Computed properties of CoAg3 (P63/mmc)

This crystal was modelled from CoAl3 (P63/mmc) by replacing Al by Ag.

Method
Our DFT code relaxed the cell in r2SCAN, with our DFT code's soft PAW datasets, plane waves to 500 eV, Gaussian smearing of 0.1 eV. A copy was also relaxed with the hybrid HSE06 (our DFT code) and PBEsol (our DFT code).

Computing times, on virtual CPUs of a shared AMD EPYC server
Method | k-points | One run
r2SCAN (our DFT code) | 10×10×5 | 1.7 min on 1 CPU
PBEsol (our DFT code) | 10×10×5 | 1.8 min on 1 CPU
r2SCAN (our DFT code, second run) | 10×10×5 | 67 s on 1 CPU
OFR2 (VASP) | 10×10×5 | not given
HSE06 (our DFT code) | 8×8×4 | 46 s on 12 CPUs
One run is the wall time to compute the 8-atom cell from scratch, at fixed geometry with those k-points, plus any analysis of its bands, orbitals and charges, which differs between methods.

A machine-learned potential finds that this structure, once disturbed, distorts and gains at least 41 meV per atom. r2SCAN tends to overstate a metal's moments. HSE06 tends to make a metal's bands too wide and its moments too large, so a GGA is often nearer to measurement. The density of states is a broadened average over interpolated bands, and can be 20% or more from the value at the Fermi level itself. Bulk CoAg3 was computed with parallel spins. At its relaxed geometry under PBEsol, the lower of two antiparallel starts ends within 15 meV per magnetic atom, so the true order is left open. That test may not hold for r2SCAN, which finds much larger moments. A review of the runs doubts the density of states and highest phonon at Γ from HSE06 (our DFT code), as the run may have ended in a false, metastable or unconverged electronic or spin state.

Structure
data_CoAg3
_symmetry_space_group_name_H-M 'P63/mmc'
_symmetry_Int_Tables_number 194
_cell_length_a 4.396
_cell_length_b 4.396
_cell_length_c 8.164
_cell_angle_alpha 90
_cell_angle_beta 90
_cell_angle_gamma 120
loop_
_atom_site_label
_atom_site_fract_x
_atom_site_fract_y
_atom_site_fract_z
Ag1 0 0 0.25
Ag2 0.6667 0.3333 0.0813
Co1 0.3333 0.6667 0.25

Properties
Property | r2SCAN | HSE06 | PBEsol
Formation energy (eV/atom) | 0.462 | 0.259 | 0.478
Spin moment per atom (μB) | 0.48 | 0.52 | 0.39
Volume per atom (Å³) | 17.08 | 17.74 | 16.11
Density of states at E_F (states/eV per atom) | 0.65 | 0.30 | 1.32
Highest phonon at Γ (cm⁻¹) | n/a | n/a | 226

It has no band gap in r2SCAN. It has none in HSE06 either.

Stability
At 0 K, r2SCAN finds it unstable against strain, though PBEsol finds no imaginary vibration at the zone centre. In r2SCAN it is unstable against its elements.